Relaxed structures: BaPdO3

Films of BaPdO3 with (010) faces were cut to different thicknesses. Each has the bulk's composition, and bare surfaces. Indices refer to the conventional cell of the ordered crystal (C2/m). The in-plane lattice was held at the bulk's, and all atoms relaxed.

BaPdO3 (C2/m), relaxed in r2SCAN+D3(BJ):
{"group": "C2/m", "cell": {"a": 9.941, "b": 5.67, "c": 5.297, "beta": 99.74}, "sites": [["Ba", "4i", 0.1676, 0.5, 0.7393], ["O", "4i", 0.1546, 0, 0.801], ["O", "8j", 0.0779, 0.2311, 0.2767], ["Pd", "2a", 0, 0, 0], ["Pd", "2c", 0, 0, 0.5]]}

The (010) surface of BaPdO3 (C2/m), 5.6 Å film, relaxed in HSE06:
20
Lattice="5.2954 0.0285 0 -1.9625 9.8605 0 0 0 18.4109" pbc="T T F"
O 3.018 4.192 6.778
O 0.315 5.697 6.778
Ba 3.504 1.904 7.863
Ba -0.172 7.985 7.863
O 0.34 3.438 8.025
Pd -0.981 4.93 8.029
Pd 1.666 4.944 7.98
O 2.993 6.451 8.025
O 1.358 0.787 9.059
O 1.975 9.102 9.059
O 2.956 4.172 9.352
O 0.377 5.717 9.352
Pd 0 0 10.382
Pd 2.648 0.014 10.431
O 3.974 1.521 10.386
O -0.641 8.368 10.386
Ba 0.81 3.055 10.548
Ba 2.523 6.834 10.548
O 1.296 0.767 11.633
O 2.037 9.122 11.633

The (010) surface of BaPdO3 (C2/m), 5.6 Å film, relaxed in PBEsol:
20
Lattice="5.337 0 0 -2.0285 9.7343 0 0 0 18.4109" pbc="T T F"
O 3.013 4.111 6.762
O 0.296 5.623 6.762
Ba 3.517 1.846 7.885
Ba -0.208 7.888 7.885
O 0.309 3.357 8.015
Pd -1.014 4.867 8.025
Pd 1.654 4.867 7.97
O 2.999 6.378 8.015
O 1.372 0.785 9.057
O 1.937 8.949 9.057
O 2.951 4.082 9.354
O 0.357 5.652 9.354
Pd 0 0 10.386
Pd 2.668 0 10.441
O 4.014 1.51 10.396
O -0.705 8.224 10.396
Ba 0.806 3.021 10.525
Ba 2.502 6.713 10.525
O 1.31 0.756 11.649
O 1.998 8.978 11.649

The (010) surface of BaPdO3 (C2/m), 5.6 Å film, relaxed in r2SCAN:
20
Lattice="5.316 0.0698 0 -1.8932 9.8318 0 0 0 18.4109" pbc="T T F"
O 3.072 4.207 6.735
O 0.351 5.695 6.735
Ba 3.543 1.913 7.869
Ba -0.121 7.988 7.869
O 0.391 3.41 7.997
Pd -0.947 4.916 8.001
Pd 1.711 4.951 7.954
O 3.031 6.491 7.997
O 1.354 0.807 9.061
O 2.069 9.094 9.061
O 3.015 4.179 9.35
O 0.408 5.723 9.35
Pd 0 0 10.41
O 3.978 1.575 10.414
O -0.555 8.326 10.414
Pd 2.658 0.035 10.457
Ba 0.826 3.072 10.542
Ba 2.597 6.829 10.542
O 1.297 0.779 11.676
O 2.126 9.123 11.676

The (010) surface of BaPdO3 (C2/m), 5.6 Å film, relaxed in r2SCAN+D3(BJ):
20
Lattice="5.2966 0.0883 0 -1.8511 9.767 0 0 0 18.4109" pbc="T T F"
O 3.08 4.189 6.721
O 0.365 5.666 6.721
Ba 3.545 1.902 7.872
Pd 1.723 4.928 7.943
Ba -0.099 7.953 7.872
O 0.413 3.381 7.986
Pd -0.926 4.883 7.988
O 3.032 6.475 7.986
O 1.345 0.811 9.069
O 2.1 9.044 9.069
O 3.026 4.161 9.342
O 0.42 5.695 9.342
Pd 0 0 10.423
O 3.958 1.591 10.425
O -0.512 8.264 10.425
Pd 2.648 0.044 10.468
Ba 0.826 3.07 10.539
Ba 2.619 6.785 10.539
O 1.291 0.783 11.69
O 2.155 9.073 11.69

The (010) surface of BaPdO3 (C2/m), 8.4 Å film, relaxed in HSE06:
30
Lattice="5.2954 0.0285 0 -1.9625 9.8605 0 0 0 21.225" pbc="T T F"
O 3.012 4.163 6.573
O 0.32 5.726 6.573
O 0.337 3.426 7.84
Pd -0.981 4.93 7.795
Pd 1.666 4.944 7.765
O 2.996 6.463 7.84
Ba 3.412 1.971 7.924
Ba -0.079 7.918 7.924
O 2.963 4.162 9.118
O 0.37 5.727 9.118
O 1.333 0.731 9.297
O 2 9.158 9.297
Pd 0 0 10.613
Pd 2.648 0.014 10.613
O 3.969 1.515 10.613
Ba 0.642 3.41 10.613
Ba 2.691 6.479 10.613
O -0.636 8.374 10.613
O 1.333 0.731 11.928
O 2 9.158 11.928
O 2.963 4.162 12.107
O 0.37 5.727 12.107
Ba 3.412 1.971 13.301
Ba -0.079 7.918 13.301
O 0.337 3.426 13.385
Pd -0.981 4.93 13.43
O 2.996 6.463 13.385
Pd 1.666 4.944 13.46
O 3.012 4.163 14.652
O 0.32 5.726 14.652

The (010) surface of BaPdO3 (C2/m), 8.4 Å film, relaxed in PBEsol:
30
Lattice="5.337 0 0 -2.0285 9.7343 0 0 0 21.225" pbc="T T F"
O 3.009 4.082 6.594
O 0.299 5.652 6.594
Pd -1.014 4.867 7.831
Pd 1.654 4.867 7.792
O 0.304 3.345 7.868
O 3.004 6.389 7.868
Ba 3.438 1.91 7.954
Ba -0.13 7.824 7.954
O 2.953 4.078 9.157
O 0.356 5.656 9.157
O 1.349 0.731 9.289
O 1.959 9.003 9.289
Pd 0 0 10.613
Pd 2.668 0 10.613
O 4.007 1.502 10.613
Ba 0.667 3.341 10.613
Ba 2.642 6.393 10.613
O -0.698 8.232 10.613
O 1.349 0.731 11.936
O 1.959 9.003 11.936
O 2.953 4.078 12.068
O 0.356 5.656 12.068
Ba 3.438 1.91 13.271
Ba -0.13 7.824 13.271
O 0.304 3.345 13.357
Pd -1.014 4.867 13.394
Pd 1.654 4.867 13.433
O 3.004 6.389 13.357
O 3.009 4.082 14.631
O 0.299 5.652 14.631

The (010) surface of BaPdO3 (C2/m), 8.4 Å film, relaxed in r2SCAN:
30
Lattice="5.316 0.0698 0 -1.8932 9.8318 0 0 0 21.225" pbc="T T F"
O 3.067 4.178 6.546
O 0.356 5.724 6.546
O 0.389 3.398 7.83
Pd -0.947 4.916 7.785
Pd 1.711 4.951 7.756
O 3.033 6.503 7.83
Ba 3.458 1.978 7.918
Ba -0.035 7.923 7.918
O 3.022 4.171 9.131
O 0.401 5.73 9.131
O 1.332 0.754 9.278
O 2.091 9.148 9.278
Pd 0 0 10.613
Pd 2.658 0.035 10.613
O 3.973 1.566 10.613
Ba 0.669 3.405 10.613
Ba 2.754 6.496 10.613
O -0.55 8.335 10.613
O 1.332 0.754 11.947
O 2.091 9.148 11.947
O 3.022 4.171 12.094
O 0.401 5.73 12.094
Ba 3.458 1.978 13.307
Ba -0.035 7.923 13.307
O 0.389 3.398 13.395
Pd -0.947 4.916 13.44
O 3.033 6.503 13.395
Pd 1.711 4.951 13.469
O 3.067 4.178 14.679
O 0.356 5.724 14.679

The (010) surface of BaPdO3 (C2/m), 8.4 Å film, relaxed in r2SCAN+D3(BJ):
30
Lattice="5.2966 0.0883 0 -1.8511 9.767 0 0 0 21.225" pbc="T T F"
O 3.075 4.161 6.547
O 0.37 5.694 6.547
O 0.412 3.368 7.833
Pd -0.926 4.883 7.789
Pd 1.723 4.928 7.761
O 3.034 6.487 7.833
Ba 3.463 1.966 7.918
Ba -0.018 7.889 7.918
O 3.033 4.152 9.136
O 0.413 5.703 9.136
O 1.324 0.758 9.276
O 2.121 9.097 9.276
Pd 0 0 10.613
Pd 2.648 0.044 10.613
O 3.953 1.58 10.613
Ba 0.679 3.387 10.613
Ba 2.766 6.469 10.613
O -0.508 8.275 10.613
O 1.324 0.758 11.949
O 2.121 9.097 11.949
O 3.033 4.152 12.089
O 0.413 5.703 12.089
Ba 3.463 1.966 13.307
Ba -0.018 7.889 13.307
O 0.412 3.368 13.392
Pd -0.926 4.883 13.436
O 3.034 6.487 13.392
Pd 1.723 4.928 13.464
O 3.075 4.161 14.678
O 0.37 5.694 14.678

The (010) surface of BaPdO3 (C2/m), 11.3 Å film, relaxed in HSE06:
40
Lattice="5.2954 0.0285 0 -1.9625 9.8605 0 0 0 24.0391" pbc="T T F"
O 3.016 4.184 6.633
O 0.316 5.705 6.633
Pd 1.666 4.944 7.836
Ba 3.441 1.967 7.866
O 0.339 3.432 7.914
Pd -0.981 4.93 7.875
O 2.994 6.457 7.914
Ba -0.108 7.922 7.866
O 1.341 0.736 9.132
O 1.992 9.153 9.132
O 2.954 4.162 9.19
O 0.379 5.727 9.19
Pd 0 0 10.437
Pd 2.648 0.014 10.455
O 3.974 1.514 10.472
O -0.641 8.375 10.472
Ba 0.697 3.346 10.642
Ba 2.636 6.543 10.642
O 1.32 0.753 11.737
O 2.012 9.136 11.737
O 2.994 4.206 12.302
O 0.339 5.683 12.302
Ba 3.617 1.613 13.398
Ba -0.284 8.276 13.398
O 0.34 3.444 13.567
Pd -0.981 4.93 13.602
Pd 1.666 4.944 13.584
O 2.993 6.445 13.567
O 1.36 0.796 14.849
O 1.973 9.093 14.849
O 2.973 4.222 14.907
O 0.359 5.667 14.907
O 3.975 1.527 16.125
O -0.642 8.362 16.125
Pd 0 0 16.164
Pd 2.648 0.014 16.203
Ba 0.874 2.992 16.173
Ba 2.459 6.897 16.173
O 1.298 0.774 17.406
O 2.035 9.115 17.406

The (010) surface of BaPdO3 (C2/m), 11.3 Å film, relaxed in PBEsol:
40
Lattice="5.337 0 0 -2.0285 9.7343 0 0 0 24.0391" pbc="T T F"
O 3.012 4.103 6.666
O 0.297 5.631 6.666
Ba 3.465 1.905 7.921
Pd -1.014 4.867 7.921
Pd 1.654 4.867 7.874
Ba -0.157 7.829 7.921
O 0.307 3.352 7.953
O 3.001 6.382 7.953
O 1.353 0.741 9.159
O 2.947 4.076 9.239
O 0.362 5.659 9.239
O 1.955 8.993 9.159
Pd 0 0 10.472
Pd 2.668 0 10.488
O 4.012 1.503 10.506
O -0.703 8.231 10.506
Ba 0.715 3.281 10.655
Ba 2.593 6.453 10.655
O 1.339 0.748 11.779
O 1.969 8.986 11.779
O 2.984 4.119 12.26
O 0.325 5.615 12.26
Ba 3.607 1.586 13.384
Ba -0.299 8.148 13.384
O 0.311 3.364 13.533
O 2.997 6.37 13.533
Pd -1.014 4.867 13.567
Pd 1.654 4.867 13.551
O 1.376 0.791 14.8
O 1.932 8.943 14.8
O 2.969 4.126 14.88
O 0.339 5.608 14.88
Pd 0 0 16.118
O 4.015 1.515 16.086
Ba 0.858 2.962 16.118
Ba 2.451 6.772 16.118
O -0.707 8.219 16.086
Pd 2.668 0 16.165
O 1.311 0.764 17.373
O 1.998 8.97 17.373

The (010) surface of BaPdO3 (C2/m), 11.3 Å film, relaxed in r2SCAN:
40
Lattice="5.316 0.0698 0 -1.8932 9.8318 0 0 0 24.0391" pbc="T T F"
O 3.07 4.199 6.6
O 0.353 5.703 6.6
Pd 1.711 4.951 7.821
Ba 3.483 1.976 7.866
O 0.391 3.404 7.897
Pd -0.947 4.916 7.857
O 3.032 6.498 7.897
Ba -0.06 7.926 7.866
O 1.339 0.763 9.131
O 2.084 9.139 9.131
O 3.015 4.171 9.197
O 0.408 5.731 9.197
Pd 0 0 10.454
Pd 2.658 0.035 10.471
O 3.978 1.566 10.489
O -0.555 8.336 10.489
Ba 0.717 3.346 10.636
Ba 2.706 6.555 10.636
O 1.32 0.773 11.772
O 2.103 9.129 11.772
O 3.05 4.213 12.267
O 0.373 5.689 12.267
Ba 3.652 1.639 13.403
Ba -0.229 8.262 13.403
O 0.392 3.42 13.551
Pd -0.947 4.916 13.585
Pd 1.711 4.951 13.568
O 3.031 6.482 13.551
O 1.355 0.815 14.842
O 2.068 9.087 14.842
O 3.031 4.223 14.908
O 0.392 5.678 14.908
O 3.979 1.582 16.142
O -0.556 8.32 16.142
Pd 0 0 16.182
Pd 2.658 0.035 16.218
Ba 0.887 3.01 16.173
Ba 2.536 6.892 16.173
O 1.3 0.787 17.44
O 2.123 9.115 17.44

The (010) surface of BaPdO3 (C2/m), 11.3 Å film, relaxed in r2SCAN+D3(BJ):
40
Lattice="5.2966 0.0883 0 -1.8511 9.767 0 0 0 24.0391" pbc="T T F"
O 3.078 4.181 6.602
O 0.368 5.674 6.602
Pd 1.723 4.928 7.826
Ba 3.488 1.964 7.875
O 0.413 3.374 7.9
Pd -0.926 4.883 7.861
O 3.033 6.481 7.9
Ba -0.042 7.891 7.875
O 1.33 0.768 9.144
O 2.115 9.087 9.144
O 3.026 4.152 9.203
O 0.419 5.703 9.203
Pd 0 0 10.469
Pd 2.648 0.044 10.485
O 3.957 1.58 10.502
O -0.512 8.275 10.502
Ba 0.723 3.33 10.638
Ba 2.722 6.525 10.638
O 1.312 0.778 11.787
O 2.134 9.078 11.787
O 3.059 4.194 12.252
O 0.386 5.661 12.252
Ba 3.648 1.642 13.401
Ba -0.202 8.213 13.401
O 0.414 3.392 13.537
O 3.032 6.464 13.537
Pd -0.926 4.883 13.57
Pd 1.723 4.928 13.554
O 1.345 0.82 14.836
O 2.1 9.036 14.836
O 3.041 4.204 14.896
O 0.405 5.652 14.896
O 3.958 1.598 16.139
O -0.513 8.258 16.139
Pd 0 0 16.179
Pd 2.648 0.044 16.213
Ba 0.883 3.008 16.164
Ba 2.562 6.847 16.164
O 1.293 0.791 17.437
O 2.152 9.064 17.437
